Relaxed structures: HfSiSe

Biaxial strain was applied to HfSiSe in the (100) plane. Positive strain is tensile. The atoms and the rest of the lattice relaxed, so that the only stress is the imposed one.

HfSiSe (P4/nmm), relaxed in LDA (GPAW):
{"group": "P4/nmm", "origin": 2, "cell": {"a": 3.562, "c": 8.127}, "sites": [["Hf", "2c", 0.25, 0.25, 0.7421], ["Se", "2c", 0.25, 0.25, 0.3807], ["Si", "2a", 0.25, 0.75, 0]]}

HfSiSe (P4/nmm), -1% biaxial strain in the (100) plane, relaxed in r2SCAN (VASP):
{"group": "Pmmn", "origin": 2, "cell": {"a": 3.569, "b": 3.626, "c": 8.249}, "sites": [["Hf", "2b", 0.25, 0.75, 0.255], ["Se", "2b", 0.25, 0.75, 0.6226], ["Si", "2a", 0.25, 0.25, 0.0005]]}

HfSiSe (P4/nmm), -1% biaxial strain in the (100) plane, relaxed in PBEsol (VASP):
{"group": "Pmmn", "origin": 2, "cell": {"a": 3.548, "b": 3.611, "c": 8.11}, "sites": [["Hf", "2b", 0.25, 0.75, 0.2584], ["Se", "2b", 0.25, 0.75, 0.6188], ["Si", "2a", 0.25, 0.25, 0.0011]]}

HfSiSe (P4/nmm), +1% biaxial strain in the (100) plane, relaxed in r2SCAN (VASP):
{"group": "Pmmn", "origin": 2, "cell": {"a": 3.579, "b": 3.641, "c": 8.416}, "sites": [["Hf", "2b", 0.25, 0.75, 0.2511], ["Se", "2b", 0.25, 0.75, 0.6266], ["Si", "2a", 0.25, 0.25, 0.0007]]}

HfSiSe (P4/nmm), +1% biaxial strain in the (100) plane, relaxed in PBEsol (VASP):
{"group": "Pmmn", "origin": 2, "cell": {"a": 3.557, "b": 3.62, "c": 8.274}, "sites": [["Hf", "2b", 0.25, 0.75, 0.2558], ["Se", "2b", 0.25, 0.75, 0.6206], ["Si", "2a", 0.25, 0.25, 0.001]]}

HfSiSe (P4/nmm), +2% biaxial strain in the (100) plane, relaxed in r2SCAN (VASP):
{"group": "Pmmn", "origin": 2, "cell": {"a": 3.555, "b": 3.677, "c": 8.499}, "sites": [["Hf", "2b", 0.25, 0.75, 0.2489], ["Se", "2b", 0.25, 0.75, 0.6289], ["Si", "2a", 0.25, 0.25, 0.0015]]}

HfSiSe (P4/nmm), +2% biaxial strain in the (100) plane, relaxed in PBEsol (VASP):
{"group": "Pmmn", "origin": 2, "cell": {"a": 3.531, "b": 3.655, "c": 8.356}, "sites": [["Hf", "2b", 0.25, 0.75, 0.2542], ["Se", "2b", 0.25, 0.75, 0.622], ["Si", "2a", 0.25, 0.25, 0.0017]]}

HfSiSe (P4/nmm), +2% biaxial strain in the (100) plane, relaxed in LDA (GPAW):
{"group": "Pmmn", "origin": 2, "cell": {"a": 3.509, "b": 3.632, "c": 8.292}, "sites": [["Hf", "2b", 0.25, 0.75, 0.255], ["Se", "2b", 0.25, 0.75, 0.6216], ["Si", "2a", 0.25, 0.25, 0.0017]]}

HfSiSe (P4/nmm), +2% biaxial strain in the (100) plane, other dimensions held, relaxed in r2SCAN (VASP):
{"group": "Pmmn", "origin": 2, "cell": {"a": 3.605, "b": 3.677, "c": 8.499}, "sites": [["Hf", "2b", 0.25, 0.75, 0.2491], ["Se", "2b", 0.25, 0.75, 0.6291], ["Si", "2a", 0.25, 0.25, 0.0009]]}

HfSiSe (P4/nmm), +2% biaxial strain in the (100) plane, other dimensions held, relaxed in PBEsol (VASP):
{"group": "Pmmn", "origin": 2, "cell": {"a": 3.584, "b": 3.655, "c": 8.356}, "sites": [["Hf", "2b", 0.25, 0.75, 0.2542], ["Se", "2b", 0.25, 0.75, 0.6227], ["Si", "2a", 0.25, 0.25, 0.001]]}
